Relaxed structures: Y3In3Al2N8

In Y3In3Al2N8, a fraction x of the Al atoms was replaced by Ga. Every composition used one cell of 16 atoms with 2 of these sites, and the atoms and the lattice relaxed.

Y3In3Al2N8 (Cm), relaxed in r2SCAN (VASP):
{"group": "Cm", "cell": {"a": 21.402, "b": 3.232, "c": 5.836, "beta": 96.85}, "sites": [["Al", "2a", 0.0092, 0, 0.9631], ["Al", "2a", 0.4935, 0, 0.5427], ["In", "2a", 0.1156, 0, 0.3604], ["In", "2a", 0.1231, 0.5, 0.8616], ["In", "2a", 0.3755, 0.5, 0.6364], ["N", "2a", 0.052, 0, 0.6726], ["N", "2a", 0.056, 0.5, 0.1377], ["N", "2a", 0.1804, 0.5, 0.5496], ["N", "2a", 0.1846, 0, 0.0512], ["N", "2a", 0.3133, 0, 0.4451], ["N", "2a", 0.316, 0.5, 0.9488], ["N", "2a", 0.4455, 0.5, 0.3678], ["N", "2a", 0.4498, 0, 0.8257], ["Y", "2a", 0.2486, 0.5, 0.2478], ["Y", "2a", 0.2488, 0, 0.7483], ["Y", "2a", 0.3881, 0, 0.1414]]}

Y3In3AlGaN8 (Cm), unstable to distortion according to a learned potential, relaxed in r2SCAN (VASP):
{"group": "Cm", "cell": {"a": 21.4, "b": 3.258, "c": 5.831, "beta": 96.46}, "sites": [["Al", "2a", 0.4942, 0, 0.5383], ["Ga", "2a", 0.0076, 0, 0.9716], ["In", "2a", 0.1173, 0, 0.3641], ["In", "2a", 0.1226, 0.5, 0.8632], ["In", "2a", 0.375, 0.5, 0.6328], ["N", "2a", 0.0532, 0, 0.6669], ["N", "2a", 0.0569, 0.5, 0.1479], ["N", "2a", 0.1815, 0.5, 0.5527], ["N", "2a", 0.1841, 0, 0.0534], ["N", "2a", 0.3129, 0, 0.4427], ["N", "2a", 0.316, 0.5, 0.9479], ["N", "2a", 0.4451, 0.5, 0.3658], ["N", "2a", 0.4479, 0, 0.8172], ["Y", "2a", 0.2487, 0.5, 0.2478], ["Y", "2a", 0.2489, 0, 0.7488], ["Y", "2a", 0.3881, 0, 0.139]]}

Y3In3Ga2N8 (Cm), unstable to distortion according to a learned potential, relaxed in r2SCAN (VASP):
{"group": "Cm", "cell": {"a": 21.455, "b": 3.278, "c": 5.856, "beta": 96.71}, "sites": [["Ga", "2a", 0.0085, 0, 0.9685], ["Ga", "2a", 0.4935, 0, 0.5345], ["In", "2a", 0.1173, 0, 0.3636], ["In", "2a", 0.1236, 0.5, 0.8633], ["In", "2a", 0.3744, 0.5, 0.6348], ["N", "2a", 0.0552, 0, 0.6708], ["N", "2a", 0.0583, 0.5, 0.1424], ["N", "2a", 0.1817, 0.5, 0.5523], ["N", "2a", 0.1849, 0, 0.0537], ["N", "2a", 0.3128, 0, 0.4443], ["N", "2a", 0.3156, 0.5, 0.9485], ["N", "2a", 0.4431, 0.5, 0.3629], ["N", "2a", 0.4469, 0, 0.8233], ["Y", "2a", 0.2485, 0.5, 0.2488], ["Y", "2a", 0.2487, 0, 0.7493], ["Y", "2a", 0.3871, 0, 0.1391]]}
